Relaxed structures: Cd3BeS2Te2

Biaxial strain was applied to Cd3BeS2Te2 in the (001) plane. Positive strain is tensile. Indices refer to the conventional cell of the ordered crystal (Pm). The atoms and the rest of the lattice relaxed, so that the only stress is the imposed one.

Cd3BeS2Te2 (Pm), -1.5% biaxial strain in the (001) plane, relaxed in HSE06 (VASP):
{"group": "Pm", "cell": {"a": 7.185, "b": 4.165, "c": 7.495, "beta": 109.74}, "sites": [["Be", "1b", 0.0314, 0.5, 0.513], ["Cd", "1a", 0.0127, 0, 0.9972], ["Cd", "1a", 0.4743, 0, 0.4881], ["Cd", "1b", 0.4768, 0.5, 0.9852], ["S", "1a", 0.3824, 0, 0.1276], ["S", "1b", 0.3405, 0.5, 0.6156], ["Te", "1a", 0.895, 0, 0.6068], ["Te", "1b", 0.8869, 0.5, 0.1665]]}

Cd3BeS2Te2 (Pm), -1.5% biaxial strain in the (001) plane, relaxed in PBEsol (VASP):
{"group": "Pm", "cell": {"a": 7.118, "b": 4.13, "c": 7.427, "beta": 109.6}, "sites": [["Be", "1b", 0.0303, 0.5, 0.5134], ["Cd", "1a", 0.0138, 0, 0.9977], ["Cd", "1a", 0.4744, 0, 0.4884], ["Cd", "1b", 0.4762, 0.5, 0.9832], ["S", "1a", 0.3837, 0, 0.128], ["S", "1b", 0.3415, 0.5, 0.6155], ["Te", "1a", 0.8943, 0, 0.6074], ["Te", "1b", 0.8859, 0.5, 0.1664]]}

Cd3BeS2Te2 (Pm), -1.5% biaxial strain in the (001) plane, relaxed in r2SCAN (VASP):
{"group": "Pm", "cell": {"a": 7.182, "b": 4.17, "c": 7.5, "beta": 109.67}, "sites": [["Be", "1b", 0.0314, 0.5, 0.5132], ["Cd", "1a", 0.0131, 0, 0.9974], ["Cd", "1a", 0.4742, 0, 0.488], ["Cd", "1b", 0.4764, 0.5, 0.9842], ["S", "1a", 0.3831, 0, 0.1278], ["S", "1b", 0.3409, 0.5, 0.6156], ["Te", "1a", 0.8943, 0, 0.6078], ["Te", "1b", 0.8866, 0.5, 0.1659]]}

Cd3BeS2Te2 (Pm), -0.75% biaxial strain in the (001) plane, relaxed in HSE06 (VASP):
{"group": "Pm", "cell": {"a": 7.24, "b": 4.196, "c": 7.466, "beta": 109.99}, "sites": [["Be", "1b", 0.0311, 0.5, 0.512], ["Cd", "1a", 0.0142, 0, 0.9985], ["Cd", "1a", 0.4753, 0, 0.4907], ["Cd", "1b", 0.4765, 0.5, 0.987], ["S", "1a", 0.3824, 0, 0.1277], ["S", "1b", 0.3393, 0.5, 0.6147], ["Te", "1a", 0.8951, 0, 0.6055], ["Te", "1b", 0.8861, 0.5, 0.1638]]}

Cd3BeS2Te2 (Pm), -0.75% biaxial strain in the (001) plane, relaxed in PBEsol (VASP):
{"group": "Pm", "cell": {"a": 7.173, "b": 4.162, "c": 7.397, "beta": 109.89}, "sites": [["Be", "1b", 0.0301, 0.5, 0.5124], ["Cd", "1a", 0.0151, 0, 0.9986], ["Cd", "1a", 0.4754, 0, 0.4915], ["Cd", "1b", 0.4759, 0.5, 0.9855], ["S", "1a", 0.3836, 0, 0.1283], ["S", "1b", 0.3404, 0.5, 0.615], ["Te", "1a", 0.8943, 0, 0.6055], ["Te", "1b", 0.8853, 0.5, 0.1632]]}

Cd3BeS2Te2 (Pm), -0.75% biaxial strain in the (001) plane, relaxed in r2SCAN (VASP):
{"group": "Pm", "cell": {"a": 7.237, "b": 4.201, "c": 7.471, "beta": 109.95}, "sites": [["Be", "1b", 0.0312, 0.5, 0.5121], ["Cd", "1a", 0.0144, 0, 0.9983], ["Cd", "1a", 0.4752, 0, 0.491], ["Cd", "1b", 0.4761, 0.5, 0.9865], ["S", "1a", 0.3829, 0, 0.1281], ["S", "1b", 0.34, 0.5, 0.6151], ["Te", "1a", 0.8944, 0, 0.6061], ["Te", "1b", 0.8858, 0.5, 0.1628]]}

Cd3BeS2Te2 (Pm), +0.75% biaxial strain in the (001) plane, relaxed in HSE06 (VASP):
{"group": "Pm", "cell": {"a": 7.349, "b": 4.26, "c": 7.412, "beta": 110.54}, "sites": [["Be", "1b", 0.0316, 0.5, 0.5107], ["Cd", "1a", 0.0158, 0, 0.0002], ["Cd", "1a", 0.4769, 0, 0.4953], ["Cd", "1b", 0.4763, 0.5, 0.9912], ["S", "1a", 0.3815, 0, 0.1275], ["S", "1b", 0.3381, 0.5, 0.6139], ["Te", "1a", 0.895, 0, 0.6024], ["Te", "1b", 0.8848, 0.5, 0.1587]]}

Cd3BeS2Te2 (Pm), +0.75% biaxial strain in the (001) plane, relaxed in PBEsol (VASP):
{"group": "Pm", "cell": {"a": 7.281, "b": 4.225, "c": 7.338, "beta": 110.44}, "sites": [["Be", "1b", 0.0302, 0.5, 0.5112], ["Cd", "1a", 0.017, 0, 0.0005], ["Cd", "1a", 0.4769, 0, 0.4964], ["Cd", "1b", 0.4761, 0.5, 0.9901], ["S", "1a", 0.3828, 0, 0.128], ["S", "1b", 0.3389, 0.5, 0.614], ["Te", "1a", 0.894, 0, 0.602], ["Te", "1b", 0.8842, 0.5, 0.1578]]}

Cd3BeS2Te2 (Pm), +0.75% biaxial strain in the (001) plane, relaxed in r2SCAN (VASP):
{"group": "Pm", "cell": {"a": 7.346, "b": 4.265, "c": 7.413, "beta": 110.49}, "sites": [["Be", "1b", 0.0314, 0.5, 0.5104], ["Cd", "1a", 0.0164, 0, 0.0004], ["Cd", "1a", 0.4772, 0, 0.4961], ["Cd", "1b", 0.4758, 0.5, 0.9907], ["S", "1a", 0.3822, 0, 0.128], ["S", "1b", 0.3384, 0.5, 0.614], ["Te", "1a", 0.8944, 0, 0.603], ["Te", "1b", 0.8843, 0.5, 0.1574]]}

Cd3BeS2Te2 (Pm), +1.5% biaxial strain in the (001) plane, relaxed in HSE06 (VASP):
{"group": "Pm", "cell": {"a": 7.386, "b": 4.292, "c": 7.404, "beta": 110.8}, "sites": [["Be", "1b", 0.5101, 0.5, 0.0319], ["Cd", "1a", 0.0012, 0, 0.0165], ["Cd", "1a", 0.4972, 0, 0.4775], ["Cd", "1b", 0.9933, 0.5, 0.4765], ["S", "1a", 0.1272, 0, 0.381], ["S", "1b", 0.6135, 0.5, 0.3375], ["Te", "1a", 0.601, 0, 0.8949], ["Te", "1b", 0.1564, 0.5, 0.8842]]}

Cd3BeS2Te2 (Pm), +1.5% biaxial strain in the (001) plane, relaxed in PBEsol (VASP):
{"group": "Pm", "cell": {"a": 7.31, "b": 4.256, "c": 7.335, "beta": 110.72}, "sites": [["Be", "1b", 0.5108, 0.5, 0.0305], ["Cd", "1a", 0.0014, 0, 0.0177], ["Cd", "1a", 0.4985, 0, 0.4775], ["Cd", "1b", 0.9923, 0.5, 0.4763], ["S", "1a", 0.1277, 0, 0.3822], ["S", "1b", 0.6136, 0.5, 0.3383], ["Te", "1a", 0.6004, 0, 0.8938], ["Te", "1b", 0.1554, 0.5, 0.8837]]}

Cd3BeS2Te2 (Pm), +1.5% biaxial strain in the (001) plane, relaxed in r2SCAN (VASP):
{"group": "Pm", "cell": {"a": 7.385, "b": 4.296, "c": 7.401, "beta": 110.76}, "sites": [["Be", "1b", 0.5097, 0.5, 0.0316], ["Cd", "1a", 0.0015, 0, 0.0173], ["Cd", "1a", 0.4982, 0, 0.4779], ["Cd", "1b", 0.9928, 0.5, 0.4758], ["S", "1a", 0.1278, 0, 0.3818], ["S", "1b", 0.6135, 0.5, 0.3377], ["Te", "1a", 0.6015, 0, 0.8943], ["Te", "1b", 0.1549, 0.5, 0.8836]]}

Cd3BeS2Te2 (Pm), +1.5% biaxial strain in the (001) plane, other dimensions held, relaxed in HSE06 (VASP):
{"group": "Pm", "cell": {"a": 7.404, "b": 4.292, "c": 7.453, "beta": 110.55}, "sites": [["Be", "1b", 0.0325, 0.5, 0.5106], ["Cd", "1a", 0.0156, 0, 0.0006], ["Cd", "1a", 0.4768, 0, 0.4946], ["Cd", "1b", 0.4767, 0.5, 0.9924], ["S", "1a", 0.3805, 0, 0.1269], ["S", "1b", 0.3379, 0.5, 0.6139], ["Te", "1a", 0.8952, 0, 0.6027], ["Te", "1b", 0.8849, 0.5, 0.1583]]}

Cd3BeS2Te2 (Pm), +1.5% biaxial strain in the (001) plane, other dimensions held, relaxed in PBEsol (VASP):
{"group": "Pm", "cell": {"a": 7.335, "b": 4.256, "c": 7.381, "beta": 110.45}, "sites": [["Be", "1b", 0.0311, 0.5, 0.5111], ["Cd", "1a", 0.0166, 0, 0.0008], ["Cd", "1a", 0.4768, 0, 0.4957], ["Cd", "1b", 0.4763, 0.5, 0.9911], ["S", "1a", 0.3816, 0, 0.1273], ["S", "1b", 0.339, 0.5, 0.6141], ["Te", "1a", 0.8943, 0, 0.6024], ["Te", "1b", 0.8842, 0.5, 0.1575]]}

Cd3BeS2Te2 (Pm), +1.5% biaxial strain in the (001) plane, other dimensions held, relaxed in r2SCAN (VASP):
{"group": "Pm", "cell": {"a": 7.401, "b": 4.296, "c": 7.456, "beta": 110.5}, "sites": [["Be", "1b", 0.0323, 0.5, 0.5103], ["Cd", "1a", 0.0162, 0, 0.0008], ["Cd", "1a", 0.4771, 0, 0.4953], ["Cd", "1b", 0.4761, 0.5, 0.9919], ["S", "1a", 0.3812, 0, 0.1273], ["S", "1b", 0.3383, 0.5, 0.6141], ["Te", "1a", 0.8946, 0, 0.6033], ["Te", "1b", 0.8844, 0.5, 0.1571]]}
